Relaxed structures: CdS

In CdS, one Cd atom in 16 was replaced by Sc, Lu or Re. All runs used one cell of 32 atoms, in which the atoms and the lattice relaxed.

CdS (F-43m), relaxed in r2SCAN+SOC:
{"group": "F-43m", "cell": {"a": 5.876}, "sites": [["Cd", "4a", 0, 0, 0], ["S", "4d", 0.25, 0.25, 0.75]]}

Sc substituting for Cd in CdS (F-43m), 1 in 16, relaxed in r2SCAN:
{"group": "I-43m", "cell": {"a": 11.794}, "sites": [["Cd", "6b", 0, 0, 0.5], ["Cd", "24g", 0.0013, 0.2512, 0.7488], ["S", "8c", 0.1208, 0.1208, 0.1208], ["S", "24g", 0.1251, 0.3748, 0.3748], ["Sc", "2a", 0, 0, 0]]}

Sc substituting for Cd in CdS (F-43m), 1 in 16, relaxed in PBEsol:
{"group": "I-43m", "cell": {"a": 11.683}, "sites": [["Cd", "6b", 0, 0, 0.5], ["Cd", "24g", 0.0013, 0.2511, 0.7489], ["S", "8c", 0.1212, 0.1212, 0.1212], ["S", "24g", 0.125, 0.3748, 0.3748], ["Sc", "2a", 0, 0, 0]]}

Sc substituting for Cd in CdS (F-43m), 1 in 16, relaxed in r2SCAN+SOC:
{"group": "I-43m", "cell": {"a": 11.79}, "sites": [["Cd", "6b", 0, 0, 0.5], ["Cd", "24g", 0.0013, 0.2513, 0.7487], ["S", "8c", 0.1208, 0.1208, 0.1208], ["S", "24g", 0.1251, 0.3748, 0.3748], ["Sc", "2a", 0, 0, 0]]}

Lu substituting for Cd in CdS (F-43m), 1 in 16, relaxed in r2SCAN:
{"group": "I-43m", "cell": {"a": 11.826}, "sites": [["Cd", "6b", 0, 0, 0.5], ["Cd", "24g", 0.0015, 0.2526, 0.7474], ["Lu", "2a", 0, 0, 0], ["S", "8c", 0.1248, 0.1248, 0.1248], ["S", "24g", 0.1246, 0.1246, 0.6254]]}

Lu substituting for Cd in CdS (F-43m), 1 in 16, relaxed in PBEsol:
{"group": "I-43m", "cell": {"a": 11.715}, "sites": [["Cd", "6b", 0, 0, 0.5], ["Cd", "24g", 0.0016, 0.2525, 0.7475], ["Lu", "2a", 0, 0, 0], ["S", "8c", 0.1253, 0.1253, 0.1253], ["S", "24g", 0.1247, 0.1247, 0.6253]]}

Lu substituting for Cd in CdS (F-43m), 1 in 16, relaxed in r2SCAN+SOC:
{"group": "I-43m", "cell": {"a": 11.821}, "sites": [["Cd", "6b", 0, 0, 0.5], ["Cd", "24g", 0.0015, 0.2526, 0.7474], ["Lu", "2a", 0, 0, 0], ["S", "8c", 0.1247, 0.1247, 0.1247], ["S", "24g", 0.1247, 0.1247, 0.6254]]}

Re substituting for Cd in CdS (F-43m), 1 in 16, relaxed in r2SCAN:
{"group": "I-43m", "cell": {"a": 11.728}, "sites": [["Cd", "6b", 0, 0, 0.5], ["Cd", "24g", 0.0001, 0.2486, 0.2486], ["Re", "2a", 0, 0, 0], ["S", "8c", 0.1125, 0.1125, 0.1125], ["S", "24g", 0.125, 0.3739, 0.3739]]}

Re substituting for Cd in CdS (F-43m), 1 in 16, relaxed in PBEsol:
{"group": "I-43m", "cell": {"a": 11.62}, "sites": [["Cd", "6b", 0, 0, 0.5], ["Cd", "24g", 0.0004, 0.2487, 0.2487], ["Re", "2a", 0, 0, 0], ["S", "8c", 0.1124, 0.1124, 0.1124], ["S", "24g", 0.1251, 0.3741, 0.3741]]}

Re substituting for Cd in CdS (F-43m), 1 in 16, relaxed in r2SCAN+SOC:
{"group": "I-43m", "cell": {"a": 11.725}, "sites": [["Cd", "6b", 0, 0, 0.5], ["Cd", "24g", 0.0001, 0.2487, 0.2487], ["Re", "2a", 0, 0, 0], ["S", "8c", 0.1129, 0.1129, 0.1129], ["S", "24g", 0.1251, 0.374, 0.374]]}
